Relaxed structures: HfTiCr2N4

In HfTiCr2N4, every Hf atom was replaced by Zr or Mo. Each began in the structure of HfTiCr2N4, and the atoms and the lattice relaxed within its symmetry.

MoTiCr2N4 (P2/m), held on the lattice of HfTiCr2N4, spin-polarized, relaxed in PBEsol (VASP):
{"group": "P2/m", "cell": {"a": 4.986, "b": 3.055, "c": 5.275, "beta": 110.72}, "sites": [["Cr", "1a", 0, 0, 0], ["Cr", "1f", 0, 0.5, 0.5], ["Mo", "1g", 0.5, 0, 0.5], ["N", "2m", 0.2383, 0, 0.7502], ["N", "2n", 0.2345, 0.5, 0.2407], ["Ti", "1e", 0.5, 0.5, 0]]}
